Computed properties of AuPtAl4 (Cccm)

AuPtAl4 was derived from AuCuAl4 (Cccm; itself made from Al2Cu by substitution) by replacing Cu by Li, then replacing Li by Pt.

The geometry is from PBEsol (VASP, 520 eV cutoff) under symmetry constraints. Values from the machine-learned potential PET-OMat-S follow a separate relaxation.

Computing times, on virtual CPUs of a shared server
Method | k-points | One run
PBEsol (VASP) | 8×8×4 | 3.1 min on 2 CPUs
PET-OMat-S | n/a | under 1 s on 1 CPU
One run is the wall time to compute the 12-atom cell from scratch, at fixed geometry with those k-points, plus any analysis of its bands, orbitals and charges, which differs between methods.

The density of states is a broadened average over interpolated bands, and can be 20% or more from the value at the Fermi level itself.

The crystal is orthorhombic, Cccm (No. 66), with a = 5.240 Å, b = 8.710 Å, c = 8.710 Å. Its sites are Al 8l (0.225, 0.598, 0), 8k (1/4, 1/4, 0.154); Pt 4b (0, 1/2, 1/4); Au 4a (0, 0, 1/4).

Property | Method and value
Formation energy (eV/atom) | PBEsol gives −0.478, PET-OMat-S gives −0.467
Volume per atom (Å³) | PBEsol gives 16.56, PET-OMat-S gives 17.10
Bulk modulus (GPa) | PET-OMat-S gives 116
Density of states within 0.4 eV of E_F (states/eV per atom) | PBEsol gives 0.39

It has no band gap in PBEsol.

At 0 K, PET-OMat-S finds no imaginary vibration in a supercell of 48 atoms.